Monoclinic Mg8RuRh3Ir2Au2 from first principles

Mg8RuRh3Ir2Au2 was modelled from Mg4Rh2PtAu (R-3m) by replacing Pt by Ir, then replacing 25% of the Rh by Ru in an ordered pattern.

r2SCAN: meta-GGA DFT (VASP), gave the structure
PBEsol: plane-wave DFT (VASP), relaxed for itself
PET-OMAD-S: machine-learned potential, relaxed for itself

Computing times, on virtual CPUs of a shared Intel Xeon server
Method | k-points | One run
r2SCAN (VASP) | 7×4×4 | 3.5 min on 4 CPUs
PBEsol (VASP) | 7×4×4 | 3.4 min on 2 CPUs
mBEEF (VASP) | 7×4×4 | 3.6 min on 4 CPUs
PET-OMAD-S | n/a | under 1 s on 1 CPU
One run is the wall time to compute the 16-atom cell from scratch, at fixed geometry with those k-points, plus any analysis of its bands, orbitals and charges, which differs between methods.

The density of states is a broadened average over interpolated bands, and can be 20% or more from the value at the Fermi level itself.

Property | r2SCAN | PBEsol | PET-OMAD-S
Formation energy (eV/atom) | −0.433 | −0.340 | −0.338
Volume per atom (Å³) | 15.19 | 15.10 | 15.05
Bulk modulus (GPa) | n/a | n/a | 124
Density of states within 0.4 eV of E_F (states/eV per atom) | 0.49 | 0.59 | n/a

It has no band gap in r2SCAN, and the states at the Fermi level are mainly Ru d, Rh d and Ir d.

At 0 K, PET-OMAD-S finds no imaginary vibration in a supercell of 32 atoms.

The crystal is monoclinic (Pm). Its primitive cell in POSCAR format:
Mg8RuRh3Ir2Au2
1.0
2.2059 -3.8207 0
2.2108 1.2764 7.203
-6.6236 -3.8242 -0.0036
Mg Ru Rh Ir Au
8 1 3 2 2
Direct
0 0.3653 0.1217
0.5 0.3661 0.6223
0 0.6334 0.8766
0.5 0.6335 0.3789
0.5 0.1166 0.8718
0 0.1162 0.3725
0.5 0.8841 0.1282
0 0.8846 0.6278
0 0.7449 0.2479
0.5 0.7468 0.749
0 0.2553 0.7518
0.5 0.2534 0.2513
0 0.9995 0
0.5 0.9996 0.4996
0.5 0.5008 0.0009
0 0.5 0.4996